Relaxed structures: CsTlCu2Br4

In CsTlCu2Br4, every Cu atom was replaced by Li or Ag. Each began in the structure of CsTlCu2Br4, and the atoms and the lattice relaxed within its symmetry.

CsTlCu2Br4 (I222), relaxed in PBEsol (VASP):
{"group": "I222", "cell": {"a": 7.681, "b": 8.302, "c": 8.348}, "sites": [["Br", "8k", 0.2066, 0.3155, 0.7949], ["Cs", "2a", 0, 0, 0], ["Cu", "4j", 0, 0.5, 0.1551], ["Tl", "2c", 0, 0, 0.5]]}

CsTlCu2Br4 (I222), relaxed in SOGGA (VASP):
{"group": "I222", "cell": {"a": 7.638, "b": 8.267, "c": 8.283}, "sites": [["Br", "8k", 0.2065, 0.3144, 0.794], ["Cs", "2a", 0, 0, 0], ["Cu", "4j", 0, 0.5, 0.1553], ["Tl", "2c", 0, 0, 0.5]]}

CsTlCu2Br4 (I222), relaxed in HSEsol (VASP):
{"group": "I222", "cell": {"a": 7.771, "b": 8.258, "c": 8.425}, "sites": [["Br", "8k", 0.208, 0.3151, 0.7918], ["Cs", "2a", 0, 0, 0], ["Cu", "4j", 0, 0.5, 0.1764], ["Tl", "2c", 0, 0, 0.5]]}

CsTlCu2Br4 (I222), relaxed in HSE06 (VASP):
{"group": "I222", "cell": {"a": 7.878, "b": 8.386, "c": 9.057}, "sites": [["Br", "8k", 0.212, 0.3193, 0.7839], ["Cs", "2a", 0, 0, 0], ["Cu", "4j", 0, 0.5, 0.2094], ["Tl", "2c", 0, 0, 0.5]]}

CsTlCu2Br4 (I222), relaxed in LDA (SIESTA):
{"group": "I222", "cell": {"a": 7.529, "b": 7.788, "c": 7.811}, "sites": [["Br", "8k", 0.2096, 0.2224, 0.3023], ["Cs", "2a", 0, 0, 0], ["Cu", "4h", 0, 0.163, 0.5], ["Tl", "2d", 0, 0.5, 0]]}

CsTlLi2Br4 (I-42m), unstable to distortion according to a learned potential, relaxed in SOGGA (VASP):
{"group": "I-42m", "cell": {"a": 7.431, "c": 9.277}, "sites": [["Br", "8i", 0.236, 0.236, 0.2739], ["Cs", "2a", 0, 0, 0], ["Li", "4d", 0, 0.5, 0.25], ["Tl", "2b", 0, 0, 0.5]]}

CsTlLi2Br4 (I-42m), unstable to distortion according to a learned potential, relaxed in r2SCAN (VASP):
{"group": "I-42m", "cell": {"a": 7.547, "c": 9.525}, "sites": [["Br", "8i", 0.236, 0.236, 0.2748], ["Cs", "2a", 0, 0, 0], ["Li", "4d", 0, 0.5, 0.25], ["Tl", "2b", 0, 0, 0.5]]}

CsTlLi2Br4 (I-42m), unstable to distortion according to a learned potential, relaxed in HSEsol (VASP):
{"group": "I-42m", "cell": {"a": 7.465, "c": 9.281}, "sites": [["Br", "8i", 0.2387, 0.2387, 0.2698], ["Cs", "2a", 0, 0, 0], ["Li", "4d", 0, 0.5, 0.25], ["Tl", "2b", 0, 0, 0.5]]}

CsTlLi2Br4 (I-42m), unstable to distortion according to a learned potential, relaxed in HSE06 (VASP):
{"group": "I-42m", "cell": {"a": 7.541, "c": 9.71}, "sites": [["Br", "8i", 0.2352, 0.2352, 0.2769], ["Cs", "2a", 0, 0, 0], ["Li", "4d", 0, 0.5, 0.25], ["Tl", "2b", 0, 0, 0.5]]}

CsTlAg2Br4 (I222), relaxed in SOGGA (VASP):
{"group": "I222", "cell": {"a": 7.749, "b": 8.159, "c": 8.44}, "sites": [["Ag", "4j", 0, 0.5, 0.1744], ["Br", "8k", 0.23, 0.2951, 0.7883], ["Cs", "2a", 0, 0, 0], ["Tl", "2c", 0, 0, 0.5]]}

CsTlAg2Br4 (I222), relaxed in r2SCAN (VASP):
{"group": "I222", "cell": {"a": 7.978, "b": 8.345, "c": 8.581}, "sites": [["Ag", "4j", 0, 0.5, 0.1767], ["Br", "8k", 0.2284, 0.2975, 0.7888], ["Cs", "2a", 0, 0, 0], ["Tl", "2c", 0, 0, 0.5]]}

CsTlAg2Br4 (I222), relaxed in HSEsol (VASP):
{"group": "I222", "cell": {"a": 7.871, "b": 8.191, "c": 8.529}, "sites": [["Ag", "4j", 0, 0.5, 0.1885], ["Br", "8k", 0.2299, 0.2958, 0.787], ["Cs", "2a", 0, 0, 0], ["Tl", "2c", 0, 0, 0.5]]}

CsTlAg2Br4 (I222), relaxed in HSE06 (VASP):
{"group": "I222", "cell": {"a": 8.047, "b": 8.429, "c": 9.074}, "sites": [["Ag", "4j", 0, 0.5, 0.2053], ["Br", "8k", 0.2319, 0.3035, 0.789], ["Cs", "2a", 0, 0, 0], ["Tl", "2c", 0, 0, 0.5]]}

CsTlAg2Br4 (I222), relaxed in LDA (SIESTA):
{"group": "I222", "cell": {"a": 7.607, "b": 7.803, "c": 7.993}, "sites": [["Ag", "4j", 0, 0.5, 0.1782], ["Br", "8k", 0.2339, 0.2803, 0.774], ["Cs", "2a", 0, 0, 0], ["Tl", "2c", 0, 0, 0.5]]}
